TcNiPdSe6 (P312)

TcNiPdSe6 was built from MnPd2O6 (P-31m) by replacing 50% of the Pd by Ni in an ordered pattern, then replacing O by Se, then replacing Mn by Tc.

Structure relaxed by r2SCAN+rVV10 in our DFT code. Also run on that structure: the hybrid HSE06 (our DFT code). Relaxed separately: rVV10 (our DFT code).

Computing times, on virtual CPUs of a shared AMD EPYC server
Method | k-points | One run
r2SCAN+rVV10 (our DFT code) | 6×6×6 | 1.9 min on 2 CPUs
rVV10 (our DFT code) | 6×6×6 | 2.6 min on 1 CPU
MGGAC (VASP) | 6×6×6 | not given
r2SCAN (VASP) | 6×6×6 | not given
HSE06 (our DFT code) | 6×6×6 | 3.5 min on 16 CPUs
PBEsol+DMFT (w2dynamics) | 6×6×6 | not given
One run is the wall time to compute the 9-atom cell from scratch, at fixed geometry with those k-points, plus any analysis of its bands, orbitals and charges, which differs between methods. DMFT's k-points and times are for primitive cells, which can have fewer atoms, and one run covers its bands and all the iterations of its loop.

A machine-learned potential finds that this structure, once disturbed, distorts and gains at least 28 meV per atom. r2SCAN+rVV10 tends to overstate a metal's moments. HSE06 tends to make a metal's bands too wide and its moments too large, so a GGA is often nearer to measurement. The density of states is a broadened average over interpolated bands, and can be 20% or more from the value at the Fermi level itself. The spins were started parallel, and another order may lie lower. A review of the runs doubts the density of states, spin moment per atom and formation energy from r2SCAN (VASP) and MGGAC (VASP), as a missing or small moment may come from starting with too little spin, or none.

The crystal is trigonal (P312). Its primitive cell in extended XYZ format, in Å:
9
Lattice="6.313 0 0 -3.1565 5.4672 0 0 0 5.2629" pbc="T T T"
Se -1.016 5.391 1.329
Se 1.016 5.391 3.934
Se -1.004 1.892 1.329
Se -2.02 3.652 3.934
Se 2.02 3.652 1.329
Se 1.004 1.892 3.934
Tc 0 0 0
Ni 0 3.645 0
Pd 3.156 1.822 0

Method | Formation energy (eV/atom) | Spin moment per atom (μB) | Volume per atom (Å³) | Density of states at E_F (states/eV per atom)
r2SCAN+rVV10 | −0.289 | 0.27 | 20.18 | 0.46
HSE06 | n/a | 0.28 | n/a | 0.28
rVV10 | −0.188 | 0.21 | 20.87 | 0.67

It has no band gap in r2SCAN+rVV10, and the states at the Fermi level are mainly Se p and Tc d. It has none in HSE06 either. r2SCAN in the program VASP disagrees on the spin moment per atom, giving 0.00 μB. MGGAC in the program VASP disagrees on the spin moment per atom, giving 0.00 μB. Dynamical mean-field theory (PBEsol+DMFT in w2dynamics; U = 8.5 eV and J = 0.93 eV on Ni d; U = 5.1 eV and J = 0.7 eV on Pd d; U = 4.2 eV and J = 0.58 eV on Tc d; a static U of 3 eV on Se p) describes the paramagnet at 600 K. Such results depend on U and J, and some true Mott insulators stay metals. The paramagnet is a bad metal, in which d electrons of Tc scatter too strongly to form quasiparticles, so it has no mass enhancement. It has unscreened d moments of up to 1.5 μB.

At 0 K, r2SCAN+rVV10 finds no imaginary vibration at the zone centre, though rVV10 finds a vibration that is very soft or unstable.